Relaxed structures: Ni4TiGeO8

In Ni4TiGeO8, every Ge atom was replaced by Si, Sn or Pb. Each began in the structure of Ni4TiGeO8, and the atoms and the lattice relaxed within its symmetry.

Ni4TiSnO8 (F-43m), spin-polarized, not the ground state, relaxed in PBEsol:
{"group": "F-43m", "cell": {"a": 8.379}, "sites": [["Ni", "16e", 0.1264, 0.1264, 0.3736], ["O", "16e", 0.1133, 0.1133, 0.6133], ["O", "16e", 0.1276, 0.1276, 0.1276], ["Sn", "4d", 0.25, 0.25, 0.75], ["Ti", "4a", 0, 0, 0]]}

Ni4TiPbO8 (F-43m), held on the lattice of Ni4TiGeO8, spin-polarized, relaxed in PBEsol:
{"group": "F-43m", "cell": {"a": 8.233}, "sites": [["Ni", "16e", 0.1266, 0.1266, 0.3734], ["O", "16e", 0.1066, 0.1066, 0.6066], ["O", "16e", 0.1285, 0.1285, 0.1285], ["Pb", "4d", 0.25, 0.25, 0.75], ["Ti", "4a", 0, 0, 0]]}
